Relaxed structures from a DFT study of interstitial Na in TeO2 (P41212)

They can include metastable forms and reference structures, such as a clean host or a free molecule. Learned potentials proposed many of the starting structures, and made any amorphous part.

A periodic cell (NaO32Te16, charge +1), relaxed in DD-RSH-CAM:
49
Lattice="-9.6885 0 0 0 -9.6885 0 -4.8443 -4.8443 7.7035" pbc="T T T"
O -2.994 -1.246 0.443
O -3.138 -6.061 0.513
O -8.031 -1.126 0.532
O -8.128 -6.064 0.579
Na -5.168 -6.894 1.198
O -3.933 -8.604 1.334
O -4.148 -3.495 1.33
O -9.154 -8.478 1.413
O -8.997 -3.552 1.371
Te -2.421 -6.993 1.934
Te -7.493 -2.227 1.92
Te -7.777 -7.203 1.983
Te -2.578 -2.267 1.955
O -11.046 -10.402 2.502
O -6.217 -10.338 2.462
O -11.086 -5.354 2.474
O -6.25 -5.571 2.56
O -3.788 -11.423 3.241
O -3.757 -6.612 3.154
O -8.625 -11.435 3.304
O -8.854 -6.635 3.336
Te -9.886 -9.877 3.843
Te -5.035 -9.861 3.798
Te -5.051 -4.948 3.799
Te -9.948 -4.916 3.89
O -6.526 -8.432 4.319
O -11.411 -8.496 4.373
O -6.521 -3.655 4.359
O -11.428 -3.605 4.394
O -5.586 -10.916 5.217
O -10.526 -6.012 5.246
O -10.379 -10.911 5.286
O -5.429 -6.037 5.255
Te -11.996 -7.416 5.735
Te -6.992 -7.326 5.714
Te -7.079 -12.278 5.773
Te -11.917 -12.262 5.861
O -8.333 -8.854 6.249
O -8.308 -4.226 6.246
O -13.149 -9.015 6.357
O -13.209 -4.115 6.355
O -5.936 -12.809 7.123
O -10.786 -7.86 7.103
O -5.885 -7.897 7.083
O -10.757 -12.856 7.161
Te -14.399 -14.399 7.626
Te -9.52 -9.301 7.56
Te -14.386 -9.458 7.661
Te -9.34 -4.836 7.662

A periodic cell (NaO32Te16, net moment 1 μB), relaxed in DD-RSH-CAM:
49
Lattice="-9.6885 0 0 0 -9.6885 0 -4.8443 -4.8443 7.7035" pbc="T T T"
O -3.028 -5.913 0.479
O -3.086 -1.136 0.491
O -7.985 -1.034 0.555
O -8.824 -3.609 1.197
O -4.008 -8.396 1.262
O -4.108 -3.511 1.307
O -9.232 -8.362 1.354
Te -8.008 -6.876 1.796
Te -2.453 -6.961 1.902
Te -2.562 -2.265 1.857
Te -7.461 -2.231 1.871
O -11.067 -10.369 2.508
O -6.134 -10.362 2.515
O -10.993 -5.438 2.49
O -6.084 -5.419 2.467
Na -5.47 -7.56 2.556
O -8.634 -11.461 3.223
O -3.747 -11.54 3.244
O -3.663 -6.505 3.216
O -8.863 -6.778 3.581
Te -9.868 -9.842 3.813
Te -5.029 -4.819 3.82
Te -4.91 -10.022 3.853
Te -9.844 -5.044 3.918
O -11.353 -8.445 4.329
O -6.604 -3.633 4.319
O -6.403 -8.504 4.42
O -11.325 -3.652 4.377
O -5.494 -5.985 5.191
O -5.495 -11.046 5.258
O -10.344 -10.882 5.259
O -10.491 -5.978 5.383
Te -11.951 -7.407 5.736
Te -7.038 -7.375 5.726
Te -11.892 -12.253 5.766
Te -7.143 -12.28 5.754
O -13.343 -8.925 6.079
O -8.384 -4.165 6.221
O -8.363 -8.9 6.271
O -13.228 -4.073 6.34
O -6.029 -12.859 7.097
O -10.757 -12.8 7.122
O -10.885 -8.032 7.117
O -5.939 -7.825 7.144
Te -14.36 -9.486 7.518
Te -14.4 -14.372 7.614
Te -9.479 -14.352 7.646
Te -9.463 -9.485 7.639
O -12.921 -10.921 7.686

A periodic cell (NaO32Te16, charge -1), relaxed in DD-RSH-CAM:
49
Lattice="-9.6885 0 0 0 -9.6885 0 -4.8443 -4.8443 7.7035" pbc="T T T"
O -3.038 -5.936 0.505
O -3.058 -1.153 0.475
O -7.942 -0.982 0.553
O -8.706 -3.545 1.112
O -3.99 -8.436 1.234
O -4.099 -3.526 1.286
O -9.302 -8.386 1.383
Te -2.513 -7.012 1.929
Te -8.225 -6.762 1.875
Te -2.575 -2.274 1.865
Te -7.42 -2.193 1.859
Na -5.676 -7.603 2.241
O -6.109 -10.27 2.486
O -6.139 -5.395 2.47
O -11.079 -10.38 2.556
O -11.217 -5.489 2.711
O -3.783 -11.531 3.21
O -8.602 -11.436 3.209
O -3.845 -6.642 3.163
O -8.952 -6.871 3.737
Te -9.86 -9.807 3.822
Te -5.015 -4.898 3.799
Te -4.911 -9.941 3.853
Te -9.865 -5.108 3.956
O -11.339 -8.389 4.316
O -6.546 -3.621 4.313
O -6.378 -8.505 4.392
O -11.207 -3.598 4.434
O -5.5 -11.003 5.24
O -5.49 -5.994 5.22
O -10.319 -10.814 5.301
O -10.516 -5.922 5.499
Te -7.102 -12.275 5.729
Te -6.996 -7.407 5.749
Te -11.868 -12.21 5.8
Te -11.957 -7.401 5.755
O -13.326 -8.897 6.017
O -8.364 -4.18 6.184
O -8.364 -8.942 6.257
O -13.221 -4.036 6.36
O -6.013 -12.844 7.09
O -10.893 -8.051 7.123
O -5.93 -7.905 7.147
O -10.727 -12.789 7.152
O -12.7 -10.881 7.547
Te -14.164 -9.598 7.53
Te -14.387 -14.363 7.62
Te -9.46 -14.374 7.595
Te -9.46 -9.514 7.628

A periodic cell (NaO32Te16, net moment 1 μB), relaxed in DD-RSH-CAM:
49
Lattice="-9.6885 0 0 0 -9.6885 0 -4.8443 -4.8443 7.7035" pbc="T T T"
O -2.988 -6.059 0.511
O -8.076 -6.022 0.596
O -3.156 -1.26 0.56
O -7.999 -1.119 0.553
Na -5.125 -6.687 0.98
O -4.006 -8.517 1.333
O -9.122 -8.45 1.381
O -9.052 -3.513 1.35
O -4.348 -3.429 1.702
Te -2.408 -7.042 1.946
Te -7.48 -2.26 1.916
Te -7.696 -7.197 1.965
Te -2.697 -2.328 2.035
O -6.108 -10.424 2.443
O -11.04 -10.44 2.469
O -11.023 -5.416 2.476
O -6.236 -5.613 2.587
O -3.719 -6.587 3.167
O -8.566 -11.43 3.314
O -8.776 -6.644 3.334
O -3.672 -11.368 3.47
Te -9.899 -9.891 3.806
Te -5.022 -9.842 3.819
Te -5.04 -4.981 3.834
Te -9.906 -4.939 3.882
O -6.489 -8.361 4.152
O -11.411 -8.518 4.416
O -11.427 -3.665 4.381
O -6.529 -3.639 4.365
O -10.4 -10.985 5.211
O -5.654 -10.835 5.249
O -10.466 -6.043 5.236
O -5.456 -6.062 5.276
Te -7.096 -7.42 5.621
Te -7.097 -12.286 5.789
Te -11.91 -12.248 5.804
O -8.423 -8.924 5.787
Te -11.975 -7.399 5.753
O -8.305 -4.242 6.3
O -13.157 -8.976 6.379
O -13.193 -4.144 6.351
O -6.015 -8.062 6.994
O -10.763 -12.826 7.119
O -5.914 -12.818 7.102
O -10.77 -7.778 7.143
Te -14.387 -14.404 7.623
Te -9.299 -9.056 7.564
Te -9.403 -14.488 7.694
Te -14.396 -9.478 7.665

A periodic cell (NaO32Te16, charge -1), relaxed in r2SCAN:
49
Lattice="-9.6885 0 0 0 -9.6885 0 -4.8443 -4.8443 7.7035" pbc="T T T"
O -3.025 -1.187 0.436
O -3.024 -5.968 0.454
O -7.911 -1.013 0.518
O -3.956 -8.478 1.244
O -8.752 -3.568 1.165
O -4.119 -3.55 1.307
O -9.309 -8.427 1.414
Te -2.47 -7.053 1.913
Te -8.198 -6.777 1.886
Te -2.523 -2.322 1.857
Te -7.371 -2.232 1.864
Na -5.642 -7.613 2.248
O -6.117 -5.388 2.445
O -11.05 -10.358 2.526
O -6.084 -10.249 2.461
O -11.194 -5.443 2.646
O -3.756 -11.567 3.228
O -8.57 -11.464 3.247
O -3.808 -6.66 3.193
Te -9.819 -9.781 3.827
O -8.931 -6.884 3.778
Te -4.969 -4.862 3.791
Te -4.86 -9.911 3.853
Te -9.845 -5.046 3.942
O -11.363 -8.368 4.298
O -6.562 -3.6 4.291
O -6.397 -8.481 4.373
O -11.201 -3.563 4.385
O -5.473 -5.967 5.249
O -5.461 -10.985 5.275
O -10.31 -10.799 5.336
O -10.514 -5.878 5.519
Te -7.143 -12.233 5.732
Te -11.913 -12.176 5.795
Te -12.007 -7.351 5.751
Te -7.041 -7.378 5.758
O -13.375 -8.884 6.009
O -8.399 -8.96 6.227
O -8.386 -4.204 6.156
O -13.253 -4.066 6.323
O -6.039 -12.825 7.12
O -10.751 -12.777 7.177
O -10.94 -8.025 7.153
O -5.963 -7.886 7.199
O -12.678 -10.877 7.531
Te -14.238 -9.613 7.545
Te -14.427 -14.416 7.614
Te -9.502 -14.423 7.603
Te -9.506 -9.554 7.629
